Relaxed structures: MoTaS2Se2

Biaxial strain was applied to MoTaS2Se2 in the (0001) plane. Positive strain is tensile. Indices refer to the conventional cell of the ordered crystal (P-6m2). The atoms and the rest of the lattice relaxed, so that the only stress is the imposed one.

MoTaS2Se2 (P-6m2), -1.6% biaxial strain in the (0001) plane, relaxed in r2SCAN+D3(BJ) (VASP):
{"group": "P-6m2", "cell": {"a": 3.258, "c": 12.664}, "sites": [["Mo", "1c", "1/3", "2/3", 0], ["S", "2h", "1/3", "2/3", 0.3758], ["Se", "2g", 0, 0, 0.132], ["Ta", "1b", 0, 0, 0.5]]}

MoTaS2Se2 (P-6m2), -1.6% biaxial strain in the (0001) plane, relaxed in rev-vdW-DF2 (VASP):
{"group": "P-6m2", "cell": {"a": 3.258, "c": 12.646}, "sites": [["Mo", "1c", "1/3", "2/3", 0], ["S", "2h", "1/3", "2/3", 0.3743], ["Se", "2g", 0, 0, 0.1339], ["Ta", "1b", 0, 0, 0.5]]}

MoTaS2Se2 (P-6m2), -0.8% biaxial strain in the (0001) plane, relaxed in r2SCAN+D3(BJ) (VASP):
{"group": "P-6m2", "cell": {"a": 3.285, "c": 12.622}, "sites": [["Mo", "1c", "1/3", "2/3", 0], ["S", "2h", "1/3", "2/3", 0.3761], ["Se", "2g", 0, 0, 0.1317], ["Ta", "1b", 0, 0, 0.5]]}

MoTaS2Se2 (P-6m2), -0.8% biaxial strain in the (0001) plane, relaxed in rev-vdW-DF2 (VASP):
{"group": "P-6m2", "cell": {"a": 3.284, "c": 12.601}, "sites": [["Mo", "1c", "1/3", "2/3", 0], ["S", "2h", "1/3", "2/3", 0.3746], ["Se", "2g", 0, 0, 0.1335], ["Ta", "1b", 0, 0, 0.5]]}

MoTaS2Se2 (P-6m2), +0.8% biaxial strain in the (0001) plane, relaxed in r2SCAN+D3(BJ) (VASP):
{"group": "P-6m2", "cell": {"a": 3.338, "c": 12.551}, "sites": [["Mo", "1c", "1/3", "2/3", 0], ["S", "2h", "1/3", "2/3", 0.3768], ["Se", "2g", 0, 0, 0.1309], ["Ta", "1b", 0, 0, 0.5]]}

MoTaS2Se2 (P-6m2), +0.8% biaxial strain in the (0001) plane, relaxed in rev-vdW-DF2 (VASP):
{"group": "P-6m2", "cell": {"a": 3.337, "c": 12.528}, "sites": [["Mo", "1c", "1/3", "2/3", 0], ["S", "2h", "1/3", "2/3", 0.3753], ["Se", "2g", 0, 0, 0.1327], ["Ta", "1b", 0, 0, 0.5]]}

MoTaS2Se2 (P-6m2), +1.6% biaxial strain in the (0001) plane, relaxed in r2SCAN+D3(BJ) (VASP):
{"group": "P-6m2", "cell": {"a": 3.364, "c": 12.519}, "sites": [["Mo", "1c", "1/3", "2/3", 0], ["S", "2h", "1/3", "2/3", 0.3771], ["Se", "2g", 0, 0, 0.1305], ["Ta", "1b", 0, 0, 0.5]]}

MoTaS2Se2 (P-6m2), +1.6% biaxial strain in the (0001) plane, relaxed in rev-vdW-DF2 (VASP):
{"group": "P-6m2", "cell": {"a": 3.364, "c": 12.492}, "sites": [["Mo", "1c", "1/3", "2/3", 0], ["S", "2h", "1/3", "2/3", 0.3756], ["Se", "2g", 0, 0, 0.1324], ["Ta", "1b", 0, 0, 0.5]]}

MoTaS2Se2 (P-6m2), +1.6% biaxial strain in the (0001) plane, other dimensions held, relaxed in r2SCAN+D3(BJ) (VASP):
{"group": "P-6m2", "cell": {"a": 3.364, "c": 12.574}, "sites": [["Mo", "1c", "1/3", "2/3", 0], ["S", "2h", "1/3", "2/3", 0.3776], ["Se", "2g", 0, 0, 0.13], ["Ta", "1b", 0, 0, 0.5]]}

MoTaS2Se2 (P-6m2), +1.6% biaxial strain in the (0001) plane, other dimensions held, relaxed in rev-vdW-DF2 (VASP):
{"group": "P-6m2", "cell": {"a": 3.364, "c": 12.562}, "sites": [["Mo", "1c", "1/3", "2/3", 0], ["S", "2h", "1/3", "2/3", 0.3762], ["Se", "2g", 0, 0, 0.1317], ["Ta", "1b", 0, 0, 0.5]]}
